Relaxed structures: Bi2Ti4O11

One point defect at a time was put into Bi2Ti4O11: Bi vacancy; Ti interstitial. The perfect cell has 34 atoms. Its lattice was held, and the atoms relaxed.

A neutral Bi vacancy in Bi2Ti4O11 (C2/m), 34-atom cell, spin-polarized, relaxed in PBE:
33
Lattice="0 -7.5822 0 7.4628 -1.8956 -0.0192 0.4492 -1.8956 7.5566" pbc="T T T"
O 2.474 -5.716 0.234
O 2.693 -1.85 0.408
Bi 4.682 -2.092 1.197
Ti 0.758 -1.81 1.647
Ti 0.932 -5.686 1.668
O 1.348 -7.588 1.845
O 1.094 -3.727 1.935
O 6.523 -3.282 2.406
O 4.2 -8.07 2.622
O 6.841 -7.79 2.647
O 4.037 -3.509 2.612
O 2.322 -5.664 3.094
O 1.967 -1.874 3.41
Ti 2.423 -7.59 3.52
Ti 2.279 -3.765 3.556
Ti 5.566 -7.576 3.953
Ti 5.494 -3.816 3.986
O 5.779 -5.665 4.124
O 5.448 -9.474 4.661
O 1.104 -7.385 4.875
O 3.758 -7.307 4.94
O 1.152 -3.997 4.993
O 3.77 -3.941 4.97
O 6.853 -3.799 5.421
O 6.566 -7.557 5.707
Ti 7.097 -9.481 5.87
Ti 7.042 -5.697 5.923
Bi 3.575 -9.577 6.444
Bi 3.108 -5.734 6.442
O 5.225 -5.437 7.123
O 5.492 -9.913 7.375
O 0.604 -7.587 7.507
O 0.474 -3.704 7.541

A neutral Ti interstitial in Bi2Ti4O11 (C2/m), 34-atom cell, spin-polarized, relaxed in PBE:
35
Lattice="0 -7.5822 0 7.4628 -1.8956 -0.0192 0.4492 -1.8956 7.5566" pbc="T T T"
O 2.786 -5.637 0.345
O 2.756 -1.86 0.28
Bi 4.908 -5.602 1.037
Bi 4.785 -1.798 0.98
Ti 1.014 -5.555 1.452
Ti 0.88 -1.875 1.587
O 1.407 -3.741 1.732
O 1.113 -7.511 1.975
O 4.151 -7.45 2.383
O 6.807 -7.257 2.493
O 4.19 -3.954 2.467
O 6.847 -3.931 2.589
O 2.409 -1.893 3.051
O 2.08 -5.688 3.422
Ti 2.526 -7.685 3.525
Ti 2.431 -3.762 3.503
Ti 0.243 -6.605 3.72
Ti 5.422 -7.429 3.892
Ti 5.513 -3.767 3.914
O 5.874 -9.427 3.989
O 5.532 -5.639 4.367
O 1.093 -3.606 4.822
O 1.14 -7.856 4.923
O 3.797 -7.679 5.027
O 3.753 -3.579 4.956
O 6.831 -7.603 5.445
O 6.539 -3.791 5.682
Ti 7.064 -5.657 5.832
Ti 6.936 -9.56 5.962
Bi 3.037 -9.478 6.381
Bi 3.172 -5.684 6.438
O 5.162 -9.469 7.069
O 5.199 -5.666 7.138
O 0.467 -7.57 7.497
O 0.47 -3.768 7.494
